Trigonal Cu3Au2AgSn6 from first principles

This crystal was built from Ni3Au2AgSn6 (R-3; itself made from NiAuSn2 by substitution) by replacing Ni by Cu.

We optimised the atoms and lattice with plane-wave r2SCAN in our DFT code, keeping the symmetry. For comparison we relaxed it with PBEsol (our DFT code), the machine-learned potential PET-OMat-S and BEEF-vdW (VASP).

Computing times, on virtual CPUs of a shared AMD EPYC server
Method | k-points | One run
r2SCAN (our DFT code) | 6×6×6 | 1.9 min on 1 CPU
PBEsol (our DFT code) | 6×6×6 | 67 s on 1 CPU
BEEF-vdW (VASP) | 6×6×6 | not given
r2SCAN (our DFT code, second run) | 6×6×6 | 82 s on 1 CPU
HSE06 (our DFT code) | 6×6×6 | 55 s on 12 CPUs
PET-OMat-S | n/a | under 1 s on 1 CPU
One run is the wall time to compute the 12-atom cell from scratch, at fixed geometry with those k-points, plus any analysis of its bands, orbitals and charges, which differs between methods.

r2SCAN: This metal's shear constants change too much with the k-mesh or smearing to give. BEEF-vdW is a GGA with nonlocal correlation for dispersion forces, fitted with surface chemistry in mind. The density of states is a broadened average over interpolated bands, and can be 20% or more from the value at the Fermi level itself.

data_Cu3Au2AgSn6
_symmetry_space_group_name_H-M 'R-3'
_symmetry_Int_Tables_number 148
_cell_length_a 7.347
_cell_length_b 7.347
_cell_length_c 15.943
_cell_angle_alpha 90
_cell_angle_beta 90
_cell_angle_gamma 120
loop_
_atom_site_label
_atom_site_fract_x
_atom_site_fract_y
_atom_site_fract_z
Cu1 0 0 0.3343
Cu2 0 0 0
Ag1 0 0 0.5
Sn1 0.3333 0.001 0.2593
Au1 0 0 0.1669

At 0 K, PBEsol finds no imaginary vibration at the zone centre.

Formation energy (eV/atom): r2SCAN gives −0.034, PBEsol gives −0.115, PET-OMat-S gives −0.085, BEEF-vdW gives −0.037
Volume per atom (Å³): r2SCAN gives 20.70, PBEsol gives 20.31, PET-OMat-S gives 21.66, BEEF-vdW gives 22.29
Bulk modulus (GPa): r2SCAN gives 85, PBEsol gives 89, PET-OMat-S gives 68
Density of states within 0.4 eV of E_F (states/eV per atom): r2SCAN gives 0.32, PBEsol gives 0.33, BEEF-vdW gives 0.37
Highest phonon at Γ (cm⁻¹): PBEsol gives 210, PET-OMat-S gives 195

It has no band gap in r2SCAN. It has none in HSE06 either.